Relaxed structures: HfSe2

Shear strain was applied to HfSe2 between [1-100] and [11-20]. The strain is the decrease of the right angle between them, in hundredths of a radian. Only the atoms relaxed in the strained cells.

HfSe2 (P-3m1), +1.2% shear strain between [1-100] and [11-20], relaxed in r2SCAN+D3(BJ) (VASP):
{"group": "P-1", "cell": {"a": 3.725, "b": 3.744, "c": 6.199, "alpha": 90.0, "beta": 90.0, "gamma": 119.48}, "sites": [["Hf", "1a", 0, 0, 0], ["Se", "2i", 0.3334, 0.6652, 0.7493]]}

HfSe2 (P-3m1), +1.2% shear strain between [1-100] and [11-20], relaxed in rev-vdW-DF2 (VASP):
{"group": "P-1", "cell": {"a": 3.716, "b": 3.735, "c": 6.165, "alpha": 90.0, "beta": 90.0, "gamma": 119.48}, "sites": [["Hf", "1a", 0, 0, 0], ["Se", "2i", 0.3334, 0.6651, 0.7435]]}

HfSe2 (P-3m1), +1.2% shear strain between [1-100] and [11-20], relaxed in LDA (GPAW):
{"group": "P-1", "cell": {"a": 3.645, "b": 3.665, "c": 5.968, "alpha": 90.0, "beta": 90.0, "gamma": 119.48}, "sites": [["Hf", "1a", 0, 0, 0], ["Se", "2i", 0.3334, 0.6649, 0.7369]]}

HfSe2 (P-3m1), +2.4% shear strain between [1-100] and [11-20], relaxed in r2SCAN+D3(BJ) (VASP):
{"group": "P-1", "cell": {"a": 3.705, "b": 3.744, "c": 6.199, "alpha": 90.0, "beta": 90.0, "gamma": 118.97}, "sites": [["Hf", "1a", 0, 0, 0], ["Se", "2i", 0.3334, 0.6638, 0.7493]]}

HfSe2 (P-3m1), +2.4% shear strain between [1-100] and [11-20], relaxed in rev-vdW-DF2 (VASP):
{"group": "P-1", "cell": {"a": 3.696, "b": 3.735, "c": 6.165, "alpha": 90.0, "beta": 90.0, "gamma": 118.97}, "sites": [["Hf", "1a", 0, 0, 0], ["Se", "2i", 0.3335, 0.6635, 0.7435]]}

HfSe2 (P-3m1), +2.4% shear strain between [1-100] and [11-20], relaxed in LDA (GPAW):
{"group": "P-1", "cell": {"a": 3.626, "b": 3.665, "c": 5.968, "alpha": 90.0, "beta": 90.0, "gamma": 118.97}, "sites": [["Hf", "1a", 0, 0, 0], ["Se", "2i", 0.3334, 0.663, 0.7369]]}

HfSe2 (P-3m1), +3.6% shear strain between [1-100] and [11-20], relaxed in r2SCAN+D3(BJ) (VASP):
{"group": "P-1", "cell": {"a": 3.686, "b": 3.745, "c": 6.199, "alpha": 90.0, "beta": 90.0, "gamma": 118.44}, "sites": [["Hf", "1a", 0, 0, 0], ["Se", "2i", 0.3336, 0.6624, 0.7493]]}

HfSe2 (P-3m1), +3.6% shear strain between [1-100] and [11-20], relaxed in rev-vdW-DF2 (VASP):
{"group": "P-1", "cell": {"a": 3.677, "b": 3.736, "c": 6.165, "alpha": 90.0, "beta": 90.0, "gamma": 118.44}, "sites": [["Hf", "1a", 0, 0, 0], ["Se", "2i", 0.3336, 0.662, 0.7435]]}

HfSe2 (P-3m1), +3.6% shear strain between [1-100] and [11-20], relaxed in LDA (GPAW):
{"group": "P-1", "cell": {"a": 3.607, "b": 3.665, "c": 5.968, "alpha": 90.0, "beta": 90.0, "gamma": 118.44}, "sites": [["Hf", "1a", 0, 0, 0], ["Se", "2i", 0.3335, 0.6613, 0.7368]]}
